Crystal record: In3Al2SbS6 (C2/m)

In3Al2SbS6 was derived from InSbTe2 (R-3m) by replacing 66.7% of the Sb by Al in an ordered pattern, then replacing Te by S.

Method
Structure relaxed by r2SCAN in a DFT program. Relaxed separately: the hybrid HSE06, PBEsol and the machine-learned potential PET-MAD-S 1.6.

Computing times, on virtual CPUs of a shared Intel Xeon server
Method | k-points | One run
r2SCAN | 5×5×5 | 5.7 min on 1 CPU
PBEsol | 5×5×5 | 2.5 min on 1 CPU
HSE06 | 5×5×5 | 2.4 min on 6 CPUs
PET-MAD-S 1.6 | n/a | under 1 s on 1 CPU
One run is the wall time to compute the 12-atom cell from scratch, at fixed geometry with those k-points, plus any analysis of its bands, orbitals and charges, which differs between methods.

A machine-learned potential finds that this structure, once disturbed, distorts and gains at least 17 meV per atom. Spin-orbit coupling is left out of the properties listed below, though the crystal holds Sb. The formation energy's elemental references include the S8 molecule.

Structure
Monoclinic, C2/m (No. 12), with a = 6.419 Å, b = 11.049 Å, c = 7.769 Å, β = 105.7°
In 4g (0, 0.1557, 0), 2b (0, 1/2, 0)
Al 4h (0, 0.3336, 1/2)
Sb 2c (0, 0, 1/2)
S 8j (0.257, 0.3166, 0.314), 4i (0.306, 0, 0.321)

Al has 6 S at 2.44 to 2.48 Å; Sb has 6 S at 2.70 to 2.72 Å.

Properties
Property | r2SCAN | HSE06 | PBEsol | PET-MAD-S 1.6
Band gap (eV) | 0.06 | 0.12 | 0.00 | n/a
Formation energy (eV/atom) | −0.665 | −0.602 | −0.603 | −0.690
Volume per atom (Å³) | 22.10 | 22.03 | 21.35 | 21.97
Highest TO phonon at Γ (cm⁻¹) | 338 | n/a | 341 | 345

Stability
At 0 K, r2SCAN finds it unstable, with imaginary vibration at the zone centre (down to 49i cm⁻¹).